Relaxed structures: Fe5PtPd3Ni

Biaxial strain was applied to Fe5PtPd3Ni in the (100) plane. Positive strain is tensile. The atoms and the rest of the lattice relaxed, so that the only stress is the imposed one.

Fe5PtPd3Ni (P4mm), spin-polarized, relaxed in PBEsol (VASP):
{"group": "P4mm", "cell": {"a": 2.645, "c": 18.256}, "sites": [["Fe", "1a", 0, 0, 0.0053], ["Fe", "1a", 0, 0, 0.2106], ["Fe", "1a", 0, 0, 0.3898], ["Fe", "1a", 0, 0, 0.5947], ["Fe", "1a", 0, 0, 0.7996], ["Ni", "1b", 0.5, 0.5, 0.3002], ["Pd", "1b", 0.5, 0.5, 0.1082], ["Pd", "1b", 0.5, 0.5, 0.4923], ["Pd", "1b", 0.5, 0.5, 0.6967], ["Pt", "1b", 0.5, 0.5, 0.9026]]}

Fe5PtPd3Ni (P4mm), -0.5% biaxial strain in the (100) plane, spin-polarized, relaxed in PBEsol (VASP):
{"group": "Pmm2", "cell": {"a": 2.632, "b": 2.653, "c": 18.164}, "sites": [["Fe", "1a", 0, 0, 0.2005], ["Fe", "1a", 0, 0, 0.4054], ["Fe", "1a", 0, 0, 0.6103], ["Fe", "1a", 0, 0, 0.7893], ["Fe", "1a", 0, 0, 0.9946], ["Ni", "1d", 0.5, 0.5, 0.6998], ["Pd", "1d", 0.5, 0.5, 0.3033], ["Pd", "1d", 0.5, 0.5, 0.5078], ["Pd", "1d", 0.5, 0.5, 0.8917], ["Pt", "1d", 0.5, 0.5, 0.0974]]}

Fe5PtPd3Ni (P4mm), -1% biaxial strain in the (100) plane, spin-polarized, relaxed in PBEsol (VASP):
{"group": "Pmm2", "cell": {"a": 2.619, "b": 2.662, "c": 18.073}, "sites": [["Fe", "1a", 0, 0, 0.2006], ["Fe", "1a", 0, 0, 0.4054], ["Fe", "1a", 0, 0, 0.6103], ["Fe", "1a", 0, 0, 0.7892], ["Fe", "1a", 0, 0, 0.9944], ["Ni", "1d", 0.5, 0.5, 0.6998], ["Pd", "1d", 0.5, 0.5, 0.3034], ["Pd", "1d", 0.5, 0.5, 0.5078], ["Pd", "1d", 0.5, 0.5, 0.8916], ["Pt", "1d", 0.5, 0.5, 0.0974]]}

Fe5PtPd3Ni (P4mm), -1.5% biaxial strain in the (100) plane, spin-polarized, relaxed in PBEsol (VASP):
{"group": "Pmm2", "cell": {"a": 2.605, "b": 2.672, "c": 17.982}, "sites": [["Fe", "1a", 0, 0, 0.2006], ["Fe", "1a", 0, 0, 0.4055], ["Fe", "1a", 0, 0, 0.6104], ["Fe", "1a", 0, 0, 0.7891], ["Fe", "1a", 0, 0, 0.9943], ["Ni", "1d", 0.5, 0.5, 0.6998], ["Pd", "1d", 0.5, 0.5, 0.3035], ["Pd", "1d", 0.5, 0.5, 0.5079], ["Pd", "1d", 0.5, 0.5, 0.8914], ["Pt", "1d", 0.5, 0.5, 0.0973]]}

Fe5PtPd3Ni (P4mm), -1.5% biaxial strain in the (100) plane, other dimensions held, spin-polarized, relaxed in PBEsol (VASP):
{"group": "Pmm2", "cell": {"a": 2.605, "b": 2.645, "c": 17.982}, "sites": [["Fe", "1a", 0, 0, 0.2007], ["Fe", "1a", 0, 0, 0.4055], ["Fe", "1a", 0, 0, 0.6104], ["Fe", "1a", 0, 0, 0.7891], ["Fe", "1a", 0, 0, 0.9942], ["Ni", "1d", 0.5, 0.5, 0.6998], ["Pd", "1d", 0.5, 0.5, 0.3035], ["Pd", "1d", 0.5, 0.5, 0.5079], ["Pd", "1d", 0.5, 0.5, 0.8914], ["Pt", "1d", 0.5, 0.5, 0.0973]]}
